Relaxed structures: Ta6Nb2CN3

In Ta6Nb2CN3, one Nb atom in 4 was replaced by Mo, Sb or W. All runs used one cell of 24 atoms, in which the atoms and the lattice relaxed.

Ta6Nb2CN3 (P2/m), relaxed in r2SCAN:
{"group": "P2/m", "cell": {"a": 5.374, "b": 3.106, "c": 9.742, "beta": 90.04}, "sites": [["C", "1c", 0, 0, 0.5], ["N", "1a", 0, 0, 0], ["N", "1e", 0.5, 0.5, 0], ["N", "1h", 0.5, 0.5, 0.5], ["Nb", "2m", 0.3322, 0, 0.3723], ["Ta", "2m", 0.3329, 0, 0.8739], ["Ta", "2n", 0.1674, 0.5, 0.126], ["Ta", "2n", 0.1682, 0.5, 0.6266]]}

Ta6Nb2CN3 (P2/m), relaxed in PBEsol:
{"group": "P2/m", "cell": {"a": 5.359, "b": 3.097, "c": 9.657, "beta": 90.07}, "sites": [["C", "1c", 0, 0, 0.5], ["N", "1a", 0, 0, 0], ["N", "1e", 0.5, 0.5, 0], ["N", "1h", 0.5, 0.5, 0.5], ["Nb", "2m", 0.3328, 0, 0.3736], ["Ta", "2m", 0.333, 0, 0.875], ["Ta", "2n", 0.1674, 0.5, 0.1252], ["Ta", "2n", 0.1684, 0.5, 0.6263]]}

Ta6Nb2CN3 (P2/m), relaxed in HSE06:
{"group": "P2/m", "cell": {"a": 5.362, "b": 3.1, "c": 9.701, "beta": 90.08}, "sites": [["C", "1c", 0, 0, 0.5], ["N", "1a", 0, 0, 0], ["N", "1e", 0.5, 0.5, 0], ["N", "1h", 0.5, 0.5, 0.5], ["Nb", "2m", 0.3323, 0, 0.3738], ["Ta", "2m", 0.333, 0, 0.875], ["Ta", "2n", 0.1675, 0.5, 0.1254], ["Ta", "2n", 0.1684, 0.5, 0.626]]}

Mo substituting for Nb in Ta6Nb2CN3 (P2/m), 1 in 4, relaxed in r2SCAN:
24
Lattice="-5.3661 -3.0995 -0.0012 5.3661 -3.0995 0.0012 0.0021 -3.0995 9.7068" pbc="T T T"
N -2.684 -4.644 0.003
N -5.355 -3.1 0.004
N 0.005 -3.1 0.01
N -2.684 -1.555 0.003
Ta 0.905 -4.66 1.241
Ta -1.79 -3.1 1.236
Ta 3.581 -3.1 1.217
Ta 0.905 -1.539 1.241
Mo 1.761 -6.199 3.646
Ta -0.913 -4.65 3.62
Ta 4.453 -4.649 3.621
Nb 1.787 -3.1 3.609
C -0.012 -6.199 4.84
N -2.676 -4.672 4.844
N 2.69 -4.626 4.846
C -0.002 -3.1 4.845
Nb -1.77 -6.199 6.11
Ta 0.906 -4.652 6.064
Ta -4.46 -4.647 6.062
Nb -1.796 -3.1 6.069
Ta -0.891 -7.752 8.485
Ta -3.573 -6.199 8.477
Ta 1.793 -6.199 8.486
Ta -0.891 -4.646 8.485

Mo substituting for Nb in Ta6Nb2CN3 (P2/m), 1 in 4, relaxed in PBEsol:
24
Lattice="-5.3527 -3.093 -0.0001 5.3527 -3.093 0.0001 0.0001 -3.093 9.6198" pbc="T T T"
N -2.678 -4.636 0.003
N -5.346 -3.093 0.004
N 0.003 -3.093 0.01
N -2.678 -1.551 0.003
Ta 0.899 -4.649 1.219
Ta -1.79 -3.093 1.216
Ta 3.568 -3.093 1.197
Ta 0.899 -1.537 1.219
Mo 1.769 -6.186 3.629
Ta -0.907 -4.64 3.591
Ta 4.445 -4.639 3.591
Nb 1.786 -3.093 3.588
C -0.007 -6.186 4.796
N -2.671 -4.658 4.8
N 2.682 -4.621 4.8
C -0.001 -3.093 4.802
Nb -1.771 -6.186 6.038
Ta -4.449 -4.638 6.008
Ta 0.903 -4.641 6.008
Nb -1.795 -3.093 6.003
Ta -0.891 -7.734 8.419
Ta -3.566 -6.186 8.414
Ta 1.785 -6.186 8.42
Ta -0.891 -4.638 8.419

Mo substituting for Nb in Ta6Nb2CN3 (P2/m), 1 in 4, relaxed in HSE06:
24
Lattice="-5.3604 -3.0975 0.0009 5.3604 -3.0975 -0.0009 -0.0016 -3.0975 9.6542" pbc="T T T"
N -2.684 -4.642 0.003
N -5.352 -3.097 0.006
N 0.004 -3.097 0.01
N -2.684 -1.553 0.003
Ta 0.903 -4.658 1.225
Ta -1.791 -3.097 1.216
Ta 3.574 -3.097 1.199
Ta 0.903 -1.537 1.225
Ta -0.911 -4.647 3.606
Ta 4.45 -4.645 3.605
Nb 1.786 -3.097 3.601
Mo 1.766 -6.195 3.658
C -0.017 -6.195 4.816
N -2.67 -4.676 4.82
N 2.69 -4.616 4.819
C -0.002 -3.097 4.817
Ta -4.456 -4.644 6.022
Ta 0.905 -4.648 6.021
Nb -1.8 -3.097 6.016
Nb -1.767 -6.195 6.065
Ta -0.897 -7.748 8.449
Ta -3.576 -6.195 8.444
Ta 1.786 -6.195 8.449
Ta -0.897 -4.642 8.449

Sb substituting for Nb in Ta6Nb2CN3 (P2/m), 1 in 4, relaxed in r2SCAN:
24
Lattice="-5.3304 -3.0868 -0.0144 5.3304 -3.0868 0.0144 0.0253 -3.0868 10.0671" pbc="T T T"
Ta -1.734 -3.087 1.141
Ta 0.861 -4.587 1.191
Ta 0.861 -1.586 1.191
Ta 3.546 -3.087 1.313
Sb -3.599 -3.087 3.223
Ta -0.926 -4.648 3.875
Ta 4.404 -4.612 3.889
Nb 1.822 -3.087 3.861
C 0.033 -6.174 5.087
C 0.006 -3.087 5.082
N -2.623 -4.681 5.184
N 2.708 -4.579 5.198
Ta -4.411 -4.632 6.324
Ta 0.919 -4.628 6.338
Nb -1.747 -3.087 6.362
Nb -1.746 -6.174 6.467
Ta -0.866 -7.727 8.795
Ta -3.527 -6.174 8.762
Ta 1.815 -6.174 8.776
Ta -0.866 -4.621 8.795
N 2.677 -7.703 10.038
N 0.043 -6.174 9.979
N 2.677 -4.645 10.038
N 0.027 -3.087 10.031

Sb substituting for Nb in Ta6Nb2CN3 (P2/m), 1 in 4, relaxed in PBEsol:
24
Lattice="-5.3271 -3.0867 -0.0225 5.3271 -3.0867 0.0225 0.041 -3.0867 9.9133" pbc="T T T"
Ta -1.751 -3.087 1.149
Ta 0.854 -4.586 1.164
Ta 0.854 -1.587 1.164
Ta 3.539 -3.087 1.279
Sb 1.688 -6.173 3.22
Ta -0.896 -4.642 3.804
Ta 4.431 -4.618 3.826
Nb 1.846 -3.087 3.813
C 0.068 -6.173 5
C 0.03 -3.087 5.003
N -2.609 -4.662 5.072
N 2.718 -4.598 5.095
Ta -4.389 -4.633 6.224
Ta 0.939 -4.627 6.247
Nb -1.736 -3.087 6.244
Nb -1.727 -6.173 6.318
Ta -3.515 -6.173 8.645
Ta -0.858 -7.727 8.673
Ta 1.823 -6.173 8.668
Ta -0.858 -4.619 8.673
N 0.031 -6.173 9.839
N 2.691 -7.709 9.899
N 2.691 -4.638 9.899
N 0.036 -3.087 9.891

Sb substituting for Nb in Ta6Nb2CN3 (P2/m), 1 in 4, relaxed in HSE06:
24
Lattice="-5.3252 -3.0824 -0.0163 5.3252 -3.0824 0.0163 0.0289 -3.0824 10.0193" pbc="T T T"
Ta -1.744 -3.082 1.102
Ta 0.856 -4.586 1.182
Ta 0.856 -1.579 1.182
Ta 3.534 -3.082 1.294
Sb -3.579 -3.082 3.204
Ta -0.915 -4.641 3.865
Ta 4.41 -4.606 3.881
Nb 1.833 -3.082 3.871
C 0.036 -6.165 5.063
C 0.012 -3.082 5.061
N -2.612 -4.674 5.155
N 2.713 -4.574 5.172
Ta -4.402 -4.627 6.285
Ta 0.923 -4.62 6.301
Nb -1.737 -3.082 6.315
Nb -1.74 -6.165 6.437
Ta -3.525 -6.165 8.73
Ta 1.811 -6.165 8.741
Ta -0.869 -7.714 8.767
Ta -0.869 -4.616 8.767
N 0.056 -6.165 9.935
N 2.666 -7.683 9.99
N 2.666 -4.647 9.99
N 0.026 -3.082 9.981

W substituting for Nb in Ta6Nb2CN3 (P2/m), 1 in 4, relaxed in r2SCAN:
24
Lattice="-5.3635 -3.0966 -0.0021 5.3635 -3.0966 0.0021 0.0038 -3.0966 9.7135" pbc="T T T"
N -2.686 -4.633 0.007
N -5.346 -3.097 0.007
N 0.002 -3.097 0.011
N -2.686 -1.56 0.007
Ta -1.787 -3.097 1.246
Ta 3.58 -3.097 1.21
Ta 0.905 -4.653 1.252
Ta 0.905 -1.541 1.252
W 1.755 -6.193 3.622
Ta -0.909 -4.643 3.623
Ta 4.455 -4.647 3.625
Nb 1.787 -3.097 3.613
C 0.008 -6.193 4.838
N -2.685 -4.64 4.837
N 2.679 -4.65 4.839
C 0.001 -3.097 4.852
Nb -1.767 -6.193 6.094
Ta -4.456 -4.643 6.072
Ta 0.907 -4.647 6.074
Nb -1.785 -3.097 6.088
Ta -0.892 -7.743 8.491
Ta -3.571 -6.193 8.482
Ta 1.792 -6.193 8.497
Ta -0.892 -4.644 8.491

W substituting for Nb in Ta6Nb2CN3 (P2/m), 1 in 4, relaxed in PBEsol:
24
Lattice="-5.353 -3.0926 -0.0019 5.353 -3.0926 0.0019 0.0035 -3.0926 9.6174" pbc="T T T"
N -2.679 -4.63 0.006
N -5.341 -3.093 0.005
N 0.002 -3.093 0.01
N -2.679 -1.555 0.006
Ta 0.9 -4.646 1.224
Ta -1.788 -3.093 1.22
Ta 3.569 -3.093 1.19
Ta 0.9 -1.539 1.224
W 1.767 -6.185 3.607
Ta -0.902 -4.637 3.59
Ta 4.451 -4.64 3.592
Nb 1.788 -3.093 3.591
C 0.008 -6.185 4.791
N -2.679 -4.637 4.791
N 2.674 -4.641 4.793
C 0 -3.093 4.805
Nb -1.774 -6.185 6.017
Ta -4.452 -4.638 6.011
Ta 0.901 -4.64 6.013
Nb -1.791 -3.093 6.01
Ta -0.887 -7.732 8.419
Ta -3.561 -6.185 8.413
Ta 1.791 -6.185 8.424
Ta -0.887 -4.638 8.419

W substituting for Nb in Ta6Nb2CN3 (P2/m), 1 in 4, relaxed in HSE06:
24
Lattice="-5.3585 -3.0955 -0.0003 5.3585 -3.0955 0.0003 0.0005 -3.0955 9.6574" pbc="T T T"
N -2.683 -4.632 0.007
N -5.343 -3.096 0.008
N 0.003 -3.096 0.011
N -2.683 -1.559 0.007
Ta 0.904 -4.651 1.231
Ta -1.787 -3.096 1.225
Ta 3.575 -3.096 1.191
Ta 0.904 -1.54 1.231
W 1.76 -6.191 3.628
Ta -0.908 -4.642 3.609
Ta 4.451 -4.645 3.61
Nb 1.785 -3.096 3.607
C 0 -6.191 4.813
N -2.681 -4.646 4.812
N 2.677 -4.64 4.813
C -0.002 -3.096 4.823
Nb -1.771 -6.191 6.046
Ta -4.457 -4.642 6.031
Ta 0.902 -4.645 6.031
Nb -1.792 -3.096 6.031
Ta -3.569 -6.191 8.446
Ta -0.893 -7.741 8.452
Ta 1.789 -6.191 8.458
Ta -0.893 -4.641 8.452
